Relaxed structures: Y4CoIrPd

In Y4CoIrPd, every Ir atom was replaced by Cu, Rh or Pt. Each began in the structure of Y4CoIrPd, and the atoms and the lattice relaxed within its symmetry.

Y4CoIrPd (P2/m), relaxed in GAM (VASP):
{"group": "P2/m", "cell": {"a": 8.361, "b": 4.886, "c": 8.452, "beta": 109.9}, "sites": [["Co", "2m", 0.2292, 0, 0.7439], ["Ir", "2n", 0.2433, 0.5, 0.2478], ["Pd", "1a", 0, 0, 0], ["Pd", "1f", 0, 0.5, 0.5], ["Y", "2m", 0.1399, 0, 0.3826], ["Y", "2m", 0.3854, 0, 0.1258], ["Y", "2n", 0.1394, 0.5, 0.8776], ["Y", "2n", 0.3844, 0.5, 0.6313]]}

Y4CoIrPd (P2/m), relaxed in HSEsol+SOC (our DFT code):
{"group": "P2/m", "cell": {"a": 8.211, "b": 4.748, "c": 8.219, "beta": 109.56}, "sites": [["Co", "2m", 0.2433, 0, 0.748], ["Ir", "2n", 0.2463, 0.5, 0.2487], ["Pd", "1a", 0, 0, 0], ["Pd", "1f", 0, 0.5, 0.5], ["Y", "2m", 0.135, 0, 0.3808], ["Y", "2m", 0.3839, 0, 0.1265], ["Y", "2n", 0.1363, 0.5, 0.8767], ["Y", "2n", 0.382, 0.5, 0.6291]]}

Y4CoCuPd (P2/m), relaxed in PBEsol (our DFT code):
{"group": "P2/m", "cell": {"a": 8.26, "b": 4.741, "c": 8.316, "beta": 110.01}, "sites": [["Co", "2m", 0.2456, 0, 0.7482], ["Cu", "2n", 0.2458, 0.5, 0.2446], ["Pd", "1a", 0, 0, 0], ["Pd", "1f", 0, 0.5, 0.5], ["Y", "2m", 0.1315, 0, 0.3814], ["Y", "2m", 0.3851, 0, 0.1188], ["Y", "2n", 0.136, 0.5, 0.8741], ["Y", "2n", 0.378, 0.5, 0.6356]]}

Y4CoCuPd (P2/m), relaxed in GAM (VASP):
{"group": "P2/m", "cell": {"a": 8.313, "b": 4.898, "c": 8.629, "beta": 110.41}, "sites": [["Co", "2m", 0.228, 0, 0.7395], ["Cu", "2n", 0.2188, 0.5, 0.2349], ["Pd", "1a", 0, 0, 0], ["Pd", "1f", 0, 0.5, 0.5], ["Y", "2m", 0.1375, 0, 0.3815], ["Y", "2m", 0.3965, 0, 0.1291], ["Y", "2n", 0.1591, 0.5, 0.8795], ["Y", "2n", 0.3831, 0.5, 0.6275]]}

Y4CoCuPd (P2/m), relaxed in HSE06 (our DFT code):
{"group": "P2/m", "cell": {"a": 8.4, "b": 4.805, "c": 8.446, "beta": 110.29}, "sites": [["Co", "2m", 0.2436, 0, 0.7484], ["Cu", "2n", 0.247, 0.5, 0.2447], ["Pd", "1a", 0, 0, 0], ["Pd", "1f", 0, 0.5, 0.5], ["Y", "2m", 0.1309, 0, 0.3818], ["Y", "2m", 0.3854, 0, 0.1152], ["Y", "2n", 0.1338, 0.5, 0.8739], ["Y", "2n", 0.3752, 0.5, 0.6396]]}

Y4CoCuPd (P2/m), relaxed in HSEsol+SOC (our DFT code):
{"group": "P2/m", "cell": {"a": 8.3, "b": 4.747, "c": 8.347, "beta": 110.24}, "sites": [["Co", "2m", 0.2429, 0, 0.7481], ["Cu", "2n", 0.2451, 0.5, 0.2439], ["Pd", "1a", 0, 0, 0], ["Pd", "1f", 0, 0.5, 0.5], ["Y", "2m", 0.1317, 0, 0.382], ["Y", "2m", 0.3856, 0, 0.1156], ["Y", "2n", 0.1346, 0.5, 0.874], ["Y", "2n", 0.3761, 0.5, 0.6391]]}

Y4CoRhPd (P2/m), relaxed in PBEsol (our DFT code):
{"group": "P2/m", "cell": {"a": 8.223, "b": 4.745, "c": 8.224, "beta": 109.53}, "sites": [["Co", "2m", 0.2449, 0, 0.7488], ["Pd", "1a", 0, 0, 0], ["Pd", "1f", 0, 0.5, 0.5], ["Rh", "2n", 0.2453, 0.5, 0.2485], ["Y", "2m", 0.1327, 0, 0.3801], ["Y", "2m", 0.3838, 0, 0.1251], ["Y", "2n", 0.1363, 0.5, 0.8766], ["Y", "2n", 0.3797, 0.5, 0.6298]]}

Y4CoRhPd (P2/m), relaxed in GAM (VASP):
{"group": "P2/m", "cell": {"a": 8.346, "b": 4.899, "c": 8.48, "beta": 110.03}, "sites": [["Co", "2m", 0.2297, 0, 0.7436], ["Pd", "1a", 0, 0, 0], ["Pd", "1f", 0, 0.5, 0.5], ["Rh", "2n", 0.2319, 0.5, 0.245], ["Y", "2m", 0.1404, 0, 0.3837], ["Y", "2m", 0.388, 0, 0.1257], ["Y", "2n", 0.1445, 0.5, 0.8785], ["Y", "2n", 0.3853, 0.5, 0.6326]]}

Y4CoRhPd (P2/m), relaxed in HSE06 (our DFT code):
{"group": "P2/m", "cell": {"a": 8.303, "b": 4.788, "c": 8.319, "beta": 109.48}, "sites": [["Co", "2m", 0.2515, 0, 0.7559], ["Pd", "1a", 0, 0, 0], ["Pd", "1e", 0.5, 0.5, 0], ["Rh", "2n", 0.2486, 0.5, 0.2454], ["Y", "2m", 0.1248, 0, 0.3852], ["Y", "2m", 0.3797, 0, 0.1335], ["Y", "2n", 0.1226, 0.5, 0.8632], ["Y", "2n", 0.3696, 0.5, 0.6207]]}

Y4CoRhPd (P2/m), relaxed in HSEsol+SOC (our DFT code):
{"group": "P2/m", "cell": {"a": 8.214, "b": 4.738, "c": 8.231, "beta": 109.47}, "sites": [["Co", "2m", 0.2517, 0, 0.7567], ["Pd", "1a", 0, 0, 0], ["Pd", "1e", 0.5, 0.5, 0], ["Rh", "2n", 0.2483, 0.5, 0.2443], ["Y", "2m", 0.1247, 0, 0.385], ["Y", "2m", 0.38, 0, 0.1336], ["Y", "2n", 0.1227, 0.5, 0.863], ["Y", "2n", 0.3695, 0.5, 0.6205]]}

Y4CoPtPd (P2/m), relaxed in PBEsol (our DFT code):
{"group": "P2/m", "cell": {"a": 8.265, "b": 4.77, "c": 8.305, "beta": 109.63}, "sites": [["Co", "2m", 0.2459, 0, 0.7485], ["Pd", "1a", 0, 0, 0], ["Pd", "1f", 0, 0.5, 0.5], ["Pt", "2n", 0.2483, 0.5, 0.2482], ["Y", "2m", 0.1297, 0, 0.3801], ["Y", "2m", 0.3841, 0, 0.1224], ["Y", "2n", 0.1353, 0.5, 0.874], ["Y", "2n", 0.3777, 0.5, 0.6308]]}

Y4CoPtPd (P2/m), relaxed in GAM (VASP):
{"group": "P2/m", "cell": {"a": 8.428, "b": 4.919, "c": 8.532, "beta": 110.18}, "sites": [["Co", "2m", 0.2281, 0, 0.7439], ["Pd", "1a", 0, 0, 0], ["Pd", "1f", 0, 0.5, 0.5], ["Pt", "2n", 0.2415, 0.5, 0.2486], ["Y", "2m", 0.1378, 0, 0.3847], ["Y", "2m", 0.3867, 0, 0.1208], ["Y", "2n", 0.1409, 0.5, 0.8758], ["Y", "2n", 0.3825, 0.5, 0.6366]]}

Y4CoPtPd (P2/m), relaxed in HSE06 (our DFT code):
{"group": "P2/m", "cell": {"a": 8.346, "b": 4.826, "c": 8.391, "beta": 109.68}, "sites": [["Co", "2m", 0.2454, 0, 0.7485], ["Pd", "1a", 0, 0, 0], ["Pd", "1f", 0, 0.5, 0.5], ["Pt", "2n", 0.2479, 0.5, 0.2486], ["Y", "2m", 0.1306, 0, 0.3799], ["Y", "2m", 0.3855, 0, 0.1223], ["Y", "2n", 0.1353, 0.5, 0.8749], ["Y", "2n", 0.3778, 0.5, 0.6315]]}

Y4CoPtPd (P2/m), relaxed in HSEsol+SOC (our DFT code):
{"group": "P2/m", "cell": {"a": 8.257, "b": 4.774, "c": 8.304, "beta": 109.72}, "sites": [["Co", "2m", 0.2447, 0, 0.7481], ["Pd", "1a", 0, 0, 0], ["Pd", "1f", 0, 0.5, 0.5], ["Pt", "2n", 0.247, 0.5, 0.2481], ["Y", "2m", 0.1309, 0, 0.3802], ["Y", "2m", 0.3855, 0, 0.1225], ["Y", "2n", 0.1357, 0.5, 0.8747], ["Y", "2n", 0.3782, 0.5, 0.6314]]}
